Orthorhombic NbMoN2 from first principles

The starting structure is that of MoN (P6_3/mmc), with 1/2 of the Mo replaced by Nb in one ordered arrangement.

We optimised the atoms and lattice with plane-wave PBE in GPAW, keeping the symmetry. For comparison we relaxed it with the machine-learned potential SevenNet-l3i5 and PBEsol (VASP).

Computing times, on virtual CPUs of a shared server
Method | k-points | One run
PBE (GPAW) | 6×12×7 | 3.5 min on 8 CPUs
PBEsol (VASP) | 6×12×7 | not given
r2SCAN (VASP) | 6×12×7 | not given
SevenNet-l3i5 | n/a | under 1 s on 1 CPU
One run is the wall time to compute the 8-atom cell from scratch, at fixed geometry with those k-points, plus any analysis of its bands, orbitals and charges, which differs between methods.

The density of states is a broadened average over interpolated bands, and can be 20% or more from the value at the Fermi level itself.

The crystal is orthorhombic, Pmma (No. 51), with a = 5.746 Å, b = 2.907 Å, c = 4.990 Å. Its sites are N 2e (1/4, 0, 0.337), 2f (3/4, 1/2, 0.167); Nb 2a (0, 0, 0); Mo 2d (0, 1/2, 1/2).

Property | PBE | SevenNet-l3i5 | PBEsol
Formation energy (eV/atom) | −0.729 | −0.638 | −0.889
Volume per atom (Å³) | 10.42 | 10.74 | 10.29
Bulk modulus (GPa) | n/a | 331 | n/a
Density of states at E_F (states/eV per atom) | 0.47 | n/a | 0.46

It has no band gap in PBE, and the states at the Fermi level are mainly Mo d and Nb d.

At 0 K, SevenNet-l3i5 finds it unstable, with imaginary vibration at the zone centre (down to 63i cm⁻¹).